Relaxed structures: Y3NiLiCuAl3

Biaxial strain was applied to Y3NiLiCuAl3 in the (0001) plane. Positive strain is tensile. The atoms and the rest of the lattice relaxed, so that the only stress is the imposed one.

Y3NiLiCuAl3 (P-62c), relaxed in r2SCAN (VASP):
{"group": "P-62c", "cell": {"a": 7.029, "c": 8.164}, "sites": [["Al", "6h", 0.0064, 0.2276, 0.25], ["Cu", "2c", "1/3", "2/3", 0.25], ["Li", "2d", "1/3", "2/3", 0.75], ["Ni", "2a", 0, 0, 0], ["Y", "6g", 0, 0.5949, 0]]}

Y3NiLiCuAl3 (P-62c), relaxed in PBEsol (GPAW):
{"group": "P-62c", "cell": {"a": 6.961, "c": 8.11}, "sites": [["Al", "6h", 0.0071, 0.2311, 0.25], ["Cu", "2c", "1/3", "2/3", 0.25], ["Li", "2d", "1/3", "2/3", 0.75], ["Ni", "2a", 0, 0, 0], ["Y", "6g", 0, 0.5943, 0]]}

Y3NiLiCuAl3 (P-62c), +0.8% biaxial strain in the (0001) plane, relaxed in r2SCAN (VASP):
{"group": "P-62c", "cell": {"a": 7.085, "c": 8.104}, "sites": [["Al", "6h", 0.0057, 0.2266, 0.25], ["Cu", "2c", "1/3", "2/3", 0.25], ["Li", "2d", "1/3", "2/3", 0.75], ["Ni", "2a", 0, 0, 0], ["Y", "6g", 0, 0.5952, 0]]}

Y3NiLiCuAl3 (P-62c), +0.8% biaxial strain in the (0001) plane, relaxed in PBEsol (GPAW):
{"group": "P-62c", "cell": {"a": 7.016, "c": 8.033}, "sites": [["Al", "6h", 0.0063, 0.2306, 0.25], ["Cu", "2c", "1/3", "2/3", 0.25], ["Li", "2d", "1/3", "2/3", 0.75], ["Ni", "2a", 0, 0, 0], ["Y", "6g", 0, 0.5944, 0]]}

Y3NiLiCuAl3 (P-62c), +1.6% biaxial strain in the (0001) plane, relaxed in r2SCAN (VASP):
{"group": "P-62c", "cell": {"a": 7.141, "c": 8.025}, "sites": [["Al", "6h", 0.0049, 0.226, 0.25], ["Cu", "2c", "1/3", "2/3", 0.25], ["Li", "2d", "1/3", "2/3", 0.75], ["Ni", "2a", 0, 0, 0], ["Y", "6g", 0, 0.595, 0]]}

Y3NiLiCuAl3 (P-62c), +1.6% biaxial strain in the (0001) plane, relaxed in PBEsol (GPAW):
{"group": "P-62c", "cell": {"a": 7.072, "c": 7.952}, "sites": [["Al", "6h", 0.0055, 0.2301, 0.25], ["Cu", "2c", "1/3", "2/3", 0.25], ["Li", "2d", "1/3", "2/3", 0.75], ["Ni", "2a", 0, 0, 0], ["Y", "6g", 0, 0.5944, 0]]}

Y3NiLiCuAl3 (P-62c), +2.4% biaxial strain in the (0001) plane, relaxed in r2SCAN (VASP):
{"group": "P-62c", "cell": {"a": 7.197, "c": 7.869}, "sites": [["Al", "6h", 0.0039, 0.227, 0.25], ["Cu", "2c", "1/3", "2/3", 0.25], ["Li", "2d", "1/3", "2/3", 0.75], ["Ni", "2a", 0, 0, 0], ["Y", "6g", 0, 0.5932, 0]]}

Y3NiLiCuAl3 (P-62c), +2.4% biaxial strain in the (0001) plane, relaxed in PBEsol (GPAW):
{"group": "P-62c", "cell": {"a": 7.128, "c": 7.805}, "sites": [["Al", "6h", 0.0045, 0.231, 0.25], ["Cu", "2c", "1/3", "2/3", 0.25], ["Li", "2d", "1/3", "2/3", 0.75], ["Ni", "2a", 0, 0, 0], ["Y", "6g", 0, 0.5932, 0]]}

Y3NiLiCuAl3 (P-62c), +2.4% biaxial strain in the (0001) plane, other dimensions held, relaxed in r2SCAN (VASP):
{"group": "P-62c", "cell": {"a": 7.197, "c": 8.165}, "sites": [["Al", "6h", 0.0053, 0.2245, 0.25], ["Cu", "2c", "1/3", "2/3", 0.25], ["Li", "2d", "1/3", "2/3", 0.75], ["Ni", "2a", 0, 0, 0], ["Y", "6g", 0, 0.598, 0]]}

Y3NiLiCuAl3 (P-62c), +2.4% biaxial strain in the (0001) plane, other dimensions held, relaxed in PBEsol (GPAW):
{"group": "P-62c", "cell": {"a": 7.128, "c": 8.111}, "sites": [["Al", "6h", 0.0062, 0.2288, 0.25], ["Cu", "2c", "1/3", "2/3", 0.25], ["Li", "2d", "1/3", "2/3", 0.75], ["Ni", "2a", 0, 0, 0], ["Y", "6g", 0, 0.5972, 0]]}
